Relaxed structures: Fe2CoSnN

One point defect at a time was put into Fe2CoSnN: Fe vacancy; N-on-Sn antisite; Co-on-Sn antisite. The perfect cell has 30 atoms. Its lattice was held, and the atoms relaxed.

Fe2CoSnN (P4/mmm), spin-polarized, relaxed in PBEsol:
{"group": "P4/mmm", "cell": {"a": 3.804, "c": 3.814}, "sites": [["Co", "1a", 0, 0, 0], ["Fe", "2e", 0, 0.5, 0.5], ["N", "1b", 0, 0, 0.5], ["Sn", "1c", 0.5, 0.5, 0]]}

A neutral Fe vacancy in Fe2CoSnN (P4/mmm), 30-atom cell, spin-polarized, relaxed in PBEsol:
{"group": "C2/m", "cell": {"a": 10.774, "b": 7.609, "c": 8.524, "beta": 108.57}, "sites": [["Co", "4f", 0.25, 0.25, 0.5], ["Co", "8j", 0.0816, 0.2511, 0.8352], ["Fe", "2a", 0, 0, 0], ["Fe", "4h", 0, 0.256, 0.5], ["Fe", "4i", 0.1691, 0.5, 0.6688], ["Fe", "4i", 0.1716, 0, 0.6721], ["Fe", "8j", 0.1663, 0.2347, 0.1643], ["N", "4g", 0, 0.2468, 0], ["N", "8j", 0.1672, 0.2511, 0.6678], ["Sn", "4i", 0.0817, 0, 0.3377], ["Sn", "4i", 0.0818, 0.5, 0.3216], ["Sn", "4i", 0.2396, 0.5, 0.0029]]}

A neutral Fe vacancy in Fe2CoSnN (P4/mmm), 30-atom cell, spin-polarized, relaxed in r2SCAN (doubtful):
{"group": "C2/m", "cell": {"a": 11.046, "b": 7.675, "c": 8.822, "beta": 110.21}, "sites": [["Co", "4f", 0.25, 0.25, 0.5], ["Co", "8j", 0.0787, 0.2467, 0.8351], ["Fe", "2a", 0, 0, 0], ["Fe", "4h", 0, 0.2457, 0.5], ["Fe", "4i", 0.1602, 0.5, 0.6622], ["Fe", "4i", 0.1693, 0, 0.6719], ["Fe", "8j", 0.1655, 0.2496, 0.1634], ["N", "4g", 0, 0.2467, 0], ["N", "8j", 0.166, 0.2512, 0.6675], ["Sn", "4i", 0.081, 0.5, 0.3244], ["Sn", "4i", 0.0867, 0, 0.3346], ["Sn", "4i", 0.2407, 0.5, 0.9953]]}

A neutral N-on-Sn antisite in Fe2CoSnN (P4/mmm), 30-atom cell, spin-polarized, relaxed in PBEsol:
{"group": "C2/m", "cell": {"a": 10.774, "b": 7.609, "c": 8.524, "beta": 108.57}, "sites": [["Co", "4h", 0, 0.2465, 0.5], ["Co", "8j", 0.1887, 0.2402, 0.1836], ["Fe", "4f", 0.25, 0.25, 0.5], ["Fe", "4i", 0.0854, 0, 0.335], ["Fe", "4i", 0.0964, 0.5, 0.352], ["Fe", "4i", 0.2285, 0, 0.9826], ["Fe", "8j", 0.0602, 0.3269, 0.8887], ["N", "2b", 0, 0.5, 0], ["N", "4e", 0.25, 0.25, 0], ["N", "8j", 0.0805, 0.2529, 0.3227], ["Sn", "2a", 0, 0, 0], ["Sn", "4i", 0.1577, 0.5, 0.6689], ["Sn", "4i", 0.1593, 0, 0.665]]}

A neutral N-on-Sn antisite in Fe2CoSnN (P4/mmm), 30-atom cell, spin-polarized, relaxed in r2SCAN (doubtful):
{"group": "C2/m", "cell": {"a": 11.046, "b": 7.675, "c": 8.822, "beta": 110.21}, "sites": [["Co", "4h", 0, 0.2502, 0.5], ["Co", "8j", 0.1872, 0.2414, 0.1826], ["Fe", "4f", 0.25, 0.25, 0.5], ["Fe", "4i", 0.0851, 0, 0.3368], ["Fe", "4i", 0.0991, 0.5, 0.3494], ["Fe", "4i", 0.2297, 0, 0.9843], ["Fe", "8j", 0.0601, 0.3236, 0.8873], ["N", "2b", 0, 0.5, 0], ["N", "4e", 0.25, 0.25, 0], ["N", "8j", 0.083, 0.2518, 0.3252], ["Sn", "2a", 0, 0, 0], ["Sn", "4i", 0.1584, 0.5, 0.6669], ["Sn", "4i", 0.1595, 0, 0.6663]]}

A neutral Co-on-Sn antisite in Fe2CoSnN (P4/mmm), 30-atom cell, spin-polarized, relaxed in PBEsol:
{"group": "C2/m", "cell": {"a": 10.774, "b": 7.609, "c": 8.524, "beta": 108.57}, "sites": [["Co", "2b", 0, 0.5, 0], ["Co", "4h", 0, 0.2524, 0.5], ["Co", "8j", 0.1628, 0.2565, 0.1623], ["Fe", "4f", 0.25, 0.25, 0.5], ["Fe", "4i", 0.0805, 0, 0.3311], ["Fe", "4i", 0.0807, 0.5, 0.3196], ["Fe", "4i", 0.241, 0.5, 0.002], ["Fe", "8j", 0.0802, 0.259, 0.8407], ["N", "4e", 0.25, 0.25, 0], ["N", "8j", 0.083, 0.2513, 0.3312], ["Sn", "2a", 0, 0, 0], ["Sn", "4i", 0.1658, 0, 0.6661], ["Sn", "4i", 0.1679, 0.5, 0.6672]]}

A neutral Co-on-Sn antisite in Fe2CoSnN (P4/mmm), 30-atom cell, spin-polarized, relaxed in r2SCAN:
{"group": "C2/m", "cell": {"a": 11.046, "b": 7.675, "c": 8.822, "beta": 110.21}, "sites": [["Co", "2b", 0, 0.5, 0], ["Co", "4h", 0, 0.2507, 0.5], ["Co", "8j", 0.172, 0.2451, 0.1693], ["Fe", "4f", 0.25, 0.25, 0.5], ["Fe", "4i", 0.0814, 0.5, 0.3146], ["Fe", "4i", 0.0847, 0, 0.3325], ["Fe", "4i", 0.2405, 0.5, 0.0038], ["Fe", "8j", 0.0781, 0.2568, 0.844], ["N", "4e", 0.25, 0.25, 0], ["N", "8j", 0.0851, 0.2504, 0.3298], ["Sn", "2a", 0, 0, 0], ["Sn", "4i", 0.1627, 0.5, 0.6671], ["Sn", "4i", 0.1658, 0, 0.6689]]}
